Relaxed structures: ErZn

Films of ErZn with (110) faces were cut to different thicknesses. Each has the bulk's composition, and bare surfaces. The in-plane lattice was held at the bulk's, and all atoms relaxed.

ErZn (Pm-3m), spin-polarized, relaxed in PBEsol:
{"group": "Pm-3m", "cell": {"a": 3.506}, "sites": [["Er", "1a", 0, 0, 0], ["Zn", "1b", 0.5, 0.5, 0.5]]}

The (110) surface of ErZn (Pm-3m), 5.0 Å film, spin-polarized, relaxed in PBEsol:
4
Lattice="3.5059 0 0 0 4.9581 0 0 0 15.479" pbc="T T F"
Er 0 2.479 6.463
Zn 1.753 0 6.692
Zn 1.753 2.479 8.787
Er 0 0 9.016

The (110) surface of ErZn (Pm-3m), 7.4 Å film, spin-polarized, relaxed in PBEsol:
6
Lattice="3.5059 0 0 0 4.9581 0 0 0 17.9581" pbc="T T F"
Er 0 2.479 6.487
Zn 1.753 0 6.613
Er 0 0 8.979
Zn 1.753 2.479 8.979
Zn 1.753 0 11.345
Er 0 2.479 11.471

The (110) surface of ErZn (Pm-3m), 9.9 Å film, spin-polarized, relaxed in PBEsol:
8
Lattice="3.5059 0 0 0 4.9581 0 0 0 20.4371" pbc="T T F"
Er 0 2.479 6.462
Zn 1.753 0 6.649
Zn 1.753 2.479 8.881
Er 0 0 9.02
Er 0 2.479 11.417
Zn 1.753 0 11.556
Zn 1.753 2.479 13.789
Er 0 0 13.975
